Crystal record: NaCoBiO4 (P4322)

The starting structure is that of LiMnSbO4 (P4322), with Mn replaced by Co, Sb replaced by Bi, and Li replaced by Na.

Method
VASP relaxed the atoms and the lattice in PBE+U, with PBE PAW potentials (O, Na_pv, Co, Bi), a 520 eV cutoff, Gaussian smearing of 0.05 eV, U = 3.32 eV on Co d and 4×4×3 k-points along the computed cell's own vectors. r2SCAN was run once at that geometry, with no U, from the same starting spins. The spins are collinear and spin–orbit coupling is left out, so no moment has an orbital part. An atom's moment is the part within a sphere round it, so the atoms' moments needn't add up to the cell's. In a test, such moments on V to Ni lay typically 0.2 to 0.4 μB from measured ordered moments. In a test, a search of spin orders like the one below ended with antiparallel spins for three in four known antiferromagnets, and with parallel ones for seven in eight ferromagnets.

Computing times, on virtual CPUs of a shared server
Method | k-points | Work | Runs | Total CPU time
PBE+U (VASP) | 4×4×3 | 1 cell of 28 atoms, relaxed | 7 | 6.4 h
r2SCAN (VASP) | 4×4×3 | 1 cell of 28 atoms, fixed geometry | 1 | 80 min
A total includes any relaxation, mostly from another method's geometry, and further runs for band edges, spin states, other properties or references, whose cells and meshes can differ.

In a metal, r2SCAN tends to overstate moments. The PBE+U formation energy is against the pure elements, each relaxed by the same method but with no U on Co. It includes the fitted corrections of Wang et al. (2021) that the Materials Project uses: −0.687 eV for each O and −1.638 eV for each Co. In a test on known compounds, such values lay typically 0.05 eV per atom from measured enthalpies, and over 0.18 in one case of ten. It doesn't show whether the crystal is stable against other compounds.

Structure
The crystal is tetragonal (P4322). Its 28-atom cell in JSON:
{"lattice_angstrom": [[6.4571, 0.0, 0.0], [0.0, 6.4571, 0.0], [0.0, 0.0, 9.0575]], "species": ["O", "O", "O", "O", "O", "O", "O", "O", "O", "O", "O", "O", "O", "O", "O", "O", "Na", "Na", "Na", "Na", "Co", "Co", "Co", "Co", "Bi", "Bi", "Bi", "Bi"], "fractional": [[0.7327, 0.9907, 0.5117], [0.2673, 0.9907, 0.4883], [0.0093, 0.2673, 0.2383], [0.9907, 0.2673, 0.7617], [0.0093, 0.7327, 0.2617], [0.9907, 0.7327, 0.7383], [0.7327, 0.0093, 0.9883], [0.2673, 0.0093, 0.0117], [0.5231, 0.2673, 0.2593], [0.4769, 0.2673, 0.7407], [0.7327, 0.4769, 0.4907], [0.2673, 0.4769, 0.5093], [0.7327, 0.5231, 0.0093], [0.2673, 0.5231, 0.9907], [0.4769, 0.7327, 0.7593], [0.5231, 0.7327, 0.2407], [0.7849, 0.0, 0.25], [0.2151, 0.0, 0.75], [0.0, 0.2151, 0.5], [0.0, 0.7849, 0.0], [0.2657, 0.2657, 0.125], [0.7343, 0.7343, 0.625], [0.7343, 0.2657, 0.875], [0.2657, 0.7343, 0.375], [0.5, 0.2178, 0.5], [0.7822, 0.5, 0.25], [0.2178, 0.5, 0.75], [0.5, 0.7822, 0.0]]}

Spin moments in μB, in the same order of atoms:
PBE+U: 0.05 −0.04 0.05 0.05 −0.04 0.05 0.05 0.05 0.04 0.01 0.04 −0.01 0.01 0.04 0.04 −0.01 0.00 0.00 0.00 0.00 2.69 2.69 2.68 −2.67 0.00 0.00 0.02 0.02
r2SCAN: 0.10 −0.10 0.10 0.08 −0.10 0.08 0.08 0.08 0.06 0.03 0.06 −0.06 0.03 0.04 0.04 −0.06 0.00 0.00 0.00 0.00 2.70 2.70 2.69 −2.68 0.00 0.00 0.00 0.00

Results
Net spin moment of the 28-atom cell: PBE+U gives 6.02 μB, r2SCAN gives 6.05 μB
Formation energy: PBE+U gives −1.454 eV/atom
Volume: PBE+U gives 13.49 Å³ per atom

In PBE+U the state given has antiparallel spins that don't cancel, and no gap or one of under 0.1 eV. Its spins started with sizes of 4 μB on Co. The crystal was first relaxed from a start with parallel spins, and two other patterns of signs were then tried at that geometry. The lower lay 4 meV per atom of Co below the first state, so it was relaxed in its turn and is the one given. The first had parallel spins, with a net moment of 12.04 μB for this cell. So small a difference leaves the true order open. The relaxation kept the symmetry of the atoms and their starting spins. Any distortions of under 0.02 Å were then averaged out.